Ba3HfTi2O9 (P4mm)

The starting structure is that of BaTiO3 (P4mm), with 1/3 of the Ti replaced by Hf in one ordered arrangement.

Method
We optimised the atoms and lattice with plane-wave PBE in VASP, keeping the symmetry. We then ran the hybrid HSEsol (VASP) on the result.

Computing times, on virtual CPUs of a shared server
Method | k-points | One run
PBE (VASP) | 6×6×2 | 4.2 min on 2 CPUs
HSEsol (VASP) | 4×4×1 | 12 min on 6 CPUs
One run is the wall time to compute the 15-atom cell from scratch, at fixed geometry with those k-points, plus any analysis of its bands, orbitals and charges, which differs between methods.

A machine-learned potential finds that this structure, once disturbed, distorts and gains at least 14 meV per atom.

Structure
The crystal is tetragonal, P4mm (No. 99), with a = 4.096 Å, c = 12.330 Å. Its sites are O 2c (0, 1/2, 0.0261), 1a (0, 0, 0.1861), 2c (0, 1/2, 0.3531), 1a (0, 0, 0.5123), 2c (0, 1/2, 0.6854), 1a (0, 0, 0.8620); Ti 1a (0, 0, 0.0328), 1a (0, 0, 0.3602); Ba 1b (1/2, 1/2, 0.1928), 1b (1/2, 1/2, 0.5191), 1b (1/2, 1/2, 0.8691); Hf 1a (0, 0, 0.6963). Hf has 6 O at 2.04 to 2.27 Å; Ti has 6 O at 1.88 to 2.15 Å.

Stability
The machine-learned potential SevenNet-l3i5+D3(BJ) relaxes the crystal into a higher symmetry, or very nearly so.

Properties
Band gap (eV): PBE gives 1.74, HSEsol gives 3.04
Formation energy (eV/atom): PBE gives −3.174
Volume per atom (Å³): PBE gives 13.79
Harmonic-mean electron mass (m_e): PBE gives 0.682
Harmonic-mean hole mass (m_e): PBE gives 1.21

In PBE the gap is indirect; the valence edge is mainly O p; the conduction edge is mainly Ti d.